Relaxed structures: CdZn2O3

One point defect at a time was put into CdZn2O3: Cd-on-Zn antisite (site 2 of 4); Zn-on-Cd antisite (site 2 of 2). The perfect cell has 36 atoms. Its lattice was held, and the atoms relaxed.

A neutral Cd-on-Zn antisite (site 2 of 4) in CdZn2O3 (Cm), 36-atom cell, relaxed in PBEsol (VASP):
36
Lattice="6.0819 4.9943 0.0001 -6.0819 4.9943 -0.0001 -1.995 0 7.811" pbc="T T T"
O 1.078 1.674 0.327
O 1.078 4.985 0.327
O 1.037 8.324 0.329
Cd 0.953 3.33 1.735
Cd -5.158 5 1.702
Cd 0.924 6.653 1.702
Cd -1.914 1.646 2.081
Cd -1.914 5.013 2.081
Cd -1.989 8.324 2.139
O -0.863 3.33 2.941
O 5.24 4.975 2.943
O -0.842 6.678 2.943
O -3.709 5.155 3.291
O 2.373 6.499 3.291
O 2.324 3.33 3.421
Cd -3.835 3.33 4.439
Zn 2.24 4.969 4.475
Zn -3.842 6.684 4.475
Zn -0.49 3.33 4.858
Zn -6.676 5.019 4.868
Zn -0.594 6.635 4.868
O 0.454 1.648 5.341
O 0.454 5.011 5.341
O 0.284 8.324 5.405
O 3.715 5.004 5.796
O -2.367 6.649 5.796
O -2.196 3.33 5.869
Zn -2.422 1.662 6.876
Zn -2.422 4.997 6.876
Zn -2.444 8.324 6.851
Zn -5.264 3.33 7.282
Zn 0.85 4.992 7.262
Zn -5.232 6.661 7.262
O -4.24 4.984 7.732
O 1.842 6.669 7.732
O 1.841 3.33 7.767

A neutral Zn-on-Cd antisite (site 2 of 2) in CdZn2O3 (Cm), 36-atom cell, relaxed in PBEsol (VASP):
36
Lattice="6.0819 4.9943 0.0001 -6.0819 4.9943 -0.0001 -1.995 0 7.811" pbc="T T T"
O 1.057 4.994 0.337
O 1.042 1.527 0.433
O 1.042 8.461 0.433
Cd 0.952 3.301 1.727
Zn -5.137 4.994 1.724
Cd 0.952 6.688 1.727
Cd -1.934 1.639 2.125
Cd -2.009 4.994 2.129
Cd -1.934 8.349 2.125
O -6.77 4.994 2.822
O -0.86 3.341 2.927
O -0.86 6.648 2.927
O -3.872 4.994 3.292
O 2.362 3.334 3.407
O 2.362 6.655 3.407
Zn -3.847 3.345 4.438
Zn -3.847 6.644 4.438
Zn 2.246 4.994 4.47
Zn -6.6 4.994 4.79
Zn -0.547 3.329 4.852
Zn -0.547 6.66 4.852
O 0.446 1.664 5.348
O 0.448 4.994 5.337
O 0.446 8.325 5.348
O -2.343 3.321 5.775
O 3.778 4.994 5.752
O -2.343 6.668 5.775
Zn -2.424 1.646 6.874
Zn -2.443 4.994 6.854
Zn -2.424 8.343 6.874
Zn -5.273 3.353 7.285
Zn 0.84 4.994 7.264
Zn -5.273 6.636 7.285
O 1.828 3.318 7.755
O -4.234 4.994 7.755
O 1.828 6.671 7.755
